Relaxed structures: Sn3S2Se4

In Sn3S2Se4, every Sn atom was replaced by Ti, Ge or Pt. Each began in the structure of Sn3S2Se4, and the atoms and the lattice relaxed within its symmetry.

Sn3S2Se4 (P3m1), relaxed in rVV10 (our DFT code):
{"group": "P3m1", "cell": {"a": 3.869, "c": 17.946}, "sites": [["S", "1a", 0, 0, 0.2447], ["S", "1a", 0, 0, 0.9165], ["Se", "1a", 0, 0, 0.579], ["Se", "1c", "2/3", "1/3", 0.0881], ["Se", "1c", "2/3", "1/3", 0.4166], ["Se", "1c", "2/3", "1/3", 0.7605], ["Sn", "1b", "1/3", "2/3", 0.3264], ["Sn", "1b", "1/3", "2/3", 0.6701], ["Sn", "1b", "1/3", "2/3", 0.9982]]}

Sn3S2Se4 (P3m1), relaxed in r2SCAN+rVV10 (our DFT code):
{"group": "P3m1", "cell": {"a": 3.771, "c": 18.427}, "sites": [["S", "1a", 0, 0, 0.249], ["S", "1a", 0, 0, 0.9202], ["Se", "1a", 0, 0, 0.5829], ["Se", "1c", "2/3", "1/3", 0.0842], ["Se", "1c", "2/3", "1/3", 0.4131], ["Se", "1c", "2/3", "1/3", 0.7558], ["Sn", "1b", "1/3", "2/3", 0.3271], ["Sn", "1b", "1/3", "2/3", 0.6695], ["Sn", "1b", "1/3", "2/3", 0.9982]]}

Sn3S2Se4 (P3m1), relaxed in optB88-vdW (CP2K):
{"group": "P3m1", "cell": {"a": 3.882, "c": 18.023}, "sites": [["S", "1a", 0, 0, 0.2438], ["S", "1a", 0, 0, 0.9167], ["Se", "1a", 0, 0, 0.5811], ["Se", "1c", "2/3", "1/3", 0.0874], ["Se", "1c", "2/3", "1/3", 0.4148], ["Se", "1c", "2/3", "1/3", 0.7611], ["Sn", "1b", "1/3", "2/3", 0.3254], ["Sn", "1b", "1/3", "2/3", 0.6714], ["Sn", "1b", "1/3", "2/3", 0.9983]]}

Ti3S2Se4 (P3m1), relaxed in rVV10 (our DFT code):
{"group": "P3m1", "cell": {"a": 3.526, "c": 18.013}, "sites": [["S", "1a", 0, 0, 0.2501], ["S", "1a", 0, 0, 0.921], ["Se", "1a", 0, 0, 0.5827], ["Se", "1c", "2/3", "1/3", 0.0854], ["Se", "1c", "2/3", "1/3", 0.4144], ["Se", "1c", "2/3", "1/3", 0.7572], ["Ti", "1b", "1/3", "2/3", 0.3241], ["Ti", "1b", "1/3", "2/3", 0.6698], ["Ti", "1b", "1/3", "2/3", 0.9952]]}

Ti3S2Se4 (P3m1), relaxed in r2SCAN+rVV10 (our DFT code):
{"group": "P3m1", "cell": {"a": 3.494, "c": 17.981}, "sites": [["S", "1a", 0, 0, 0.2511], ["S", "1a", 0, 0, 0.922], ["Se", "1a", 0, 0, 0.584], ["Se", "1c", "2/3", "1/3", 0.0839], ["Se", "1c", "2/3", "1/3", 0.413], ["Se", "1c", "2/3", "1/3", 0.7555], ["Ti", "1b", "1/3", "2/3", 0.3249], ["Ti", "1b", "1/3", "2/3", 0.6697], ["Ti", "1b", "1/3", "2/3", 0.9959]]}

Ge3S2Se4 (P3m1), relaxed in r2SCAN+rVV10 (our DFT code):
{"group": "P3m1", "cell": {"a": 3.536, "c": 18.205}, "sites": [["Ge", "1b", "1/3", "2/3", 0.327], ["Ge", "1b", "1/3", "2/3", 0.6698], ["Ge", "1b", "1/3", "2/3", 0.9984], ["S", "1a", 0, 0, 0.2522], ["S", "1a", 0, 0, 0.9235], ["Se", "1a", 0, 0, 0.5868], ["Se", "1c", "2/3", "1/3", 0.0805], ["Se", "1c", "2/3", "1/3", 0.4092], ["Se", "1c", "2/3", "1/3", 0.7525]]}

Pt3S2Se4 (P3m1), relaxed in rVV10 (our DFT code):
{"group": "P3m1", "cell": {"a": 3.757, "c": 15.335}, "sites": [["Pt", "1b", "1/3", "2/3", 0.3249], ["Pt", "1b", "1/3", "2/3", 0.6713], ["Pt", "1b", "1/3", "2/3", 0.9984], ["S", "1a", 0, 0, 0.2463], ["S", "1a", 0, 0, 0.9199], ["Se", "1a", 0, 0, 0.5831], ["Se", "1c", "2/3", "1/3", 0.085], ["Se", "1c", "2/3", "1/3", 0.4118], ["Se", "1c", "2/3", "1/3", 0.7594]]}

Pt3S2Se4 (P3m1), relaxed in r2SCAN+rVV10 (our DFT code):
{"group": "P3m1", "cell": {"a": 3.669, "c": 15.681}, "sites": [["Pt", "1b", "1/3", "2/3", 0.3237], ["Pt", "1b", "1/3", "2/3", 0.6727], ["Pt", "1b", "1/3", "2/3", 0.9985], ["S", "1a", 0, 0, 0.2479], ["S", "1a", 0, 0, 0.9227], ["Se", "1a", 0, 0, 0.5877], ["Se", "1c", "2/3", "1/3", 0.082], ["Se", "1c", "2/3", "1/3", 0.4074], ["Se", "1c", "2/3", "1/3", 0.7574]]}

Pt3S2Se4 (P3m1), relaxed in optB88-vdW (CP2K):
{"group": "P3m1", "cell": {"a": 3.725, "c": 15.872}, "sites": [["Pt", "1b", "1/3", "2/3", 0.3233], ["Pt", "1b", "1/3", "2/3", 0.6729], ["Pt", "1b", "1/3", "2/3", 0.9982], ["S", "1a", 0, 0, 0.2472], ["S", "1a", 0, 0, 0.9222], ["Se", "1a", 0, 0, 0.5871], ["Se", "1c", "2/3", "1/3", 0.0827], ["Se", "1c", "2/3", "1/3", 0.408], ["Se", "1c", "2/3", "1/3", 0.7585]]}

Pt3S2Se4 (P3m1), held on the lattice of Sn3S2Se4, relaxed in rVV10 (our DFT code):
{"group": "P3m1", "cell": {"a": 3.871, "c": 17.947}, "sites": [["Pt", "1b", "1/3", "2/3", 0.0012], ["Pt", "1b", "1/3", "2/3", 0.3253], ["Pt", "1b", "1/3", "2/3", 0.6692], ["S", "1a", 0, 0, 0.2604], ["S", "1a", 0, 0, 0.9363], ["Se", "1a", 0, 0, 0.5963], ["Se", "1c", "2/3", "1/3", 0.0725], ["Se", "1c", "2/3", "1/3", 0.3967], ["Se", "1c", "2/3", "1/3", 0.742]]}
